Cubic Zr4Fe3RuCo16 from first principles

Zr4Fe3RuCo16 was built from ZrFeCo4 (F-43m) by replacing 25% of the Fe by Ru in an ordered pattern.

How was it computed?
Structure relaxed by r2SCAN in the program VASP. Relaxed separately: PBEsol (VASP) and the machine-learned potential MACE-MPA-0.

Computing times, on virtual CPUs of a shared Intel Xeon server
Method | k-points | One run
r2SCAN (VASP) | 5×5×5 | not given
PBEsol (VASP) | 5×5×5 | not given
MACE-MPA-0 | n/a | 1.1 s on 1 CPU
PBEsol+DMFT (w2dynamics) | 6×6×6 | 19 min on 16 CPUs
One run is the wall time to compute the 24-atom cell from scratch, at fixed geometry with those k-points, plus any analysis of its bands, orbitals and charges, which differs between methods. DMFT's k-points and times are for primitive cells, which can have fewer atoms, and one run covers its bands and all the iterations of its loop.

r2SCAN tends to overstate a metal's moments. The density of states is a broadened average over interpolated bands, and can be 20% or more from the value at the Fermi level itself. The spins were started parallel, and another order may lie lower. The k-mesh alone can make changes of about 3% in the density of states, so its trend here is hardly resolved.

Where are the atoms?
data_Zr4Fe3RuCo16
_symmetry_space_group_name_H-M 'P-43m'
_symmetry_Int_Tables_number 215
_cell_length_a 6.743
_cell_length_b 6.743
_cell_length_c 6.743
_cell_angle_alpha 90
_cell_angle_beta 90
_cell_angle_gamma 90
loop_
_atom_site_label
_atom_site_fract_x
_atom_site_fract_y
_atom_site_fract_z
Ru1 0 0 0
Fe1 0 0.5 0.5
Co1 0.1255 0.1255 0.376
Co2 0.3746 0.3746 0.3746
Zr1 0.2479 0.2479 0.7521

What is known of its stability?
At 0 K, MACE-MPA-0 finds no imaginary vibration at the zone centre.

What does the calculation predict?
Property | Method and value
Formation energy (eV/atom) | r2SCAN gives −0.179, PBEsol gives −0.174, MACE-MPA-0 gives −0.150
Spin moment per atom (μB) | r2SCAN gives 1.40, PBEsol gives 1.23
Volume per atom (Å³) | r2SCAN gives 12.77, PBEsol gives 12.29, MACE-MPA-0 gives 12.98
Bulk modulus (GPa) | MACE-MPA-0 gives 186
Density of states within 0.4 eV of E_F (states/eV per atom) | r2SCAN gives 0.95, PBEsol gives 1.25

It has no band gap in r2SCAN, and the states at the Fermi level are mainly Co d. Dynamical mean-field theory (PBEsol+DMFT in w2dynamics; U = 7.3 eV and J = 0.88 eV on Co d; U = 6.6 eV and J = 0.82 eV on Fe d; U = 4.7 eV and J = 0.62 eV on Ru d) describes the paramagnet at 600 K. Such results depend on U and J. The paramagnet is a metal whose carriers scatter off the localised d electrons of Fe, so no mass enhancement is given. It has unscreened d moments of up to 2.6 μB.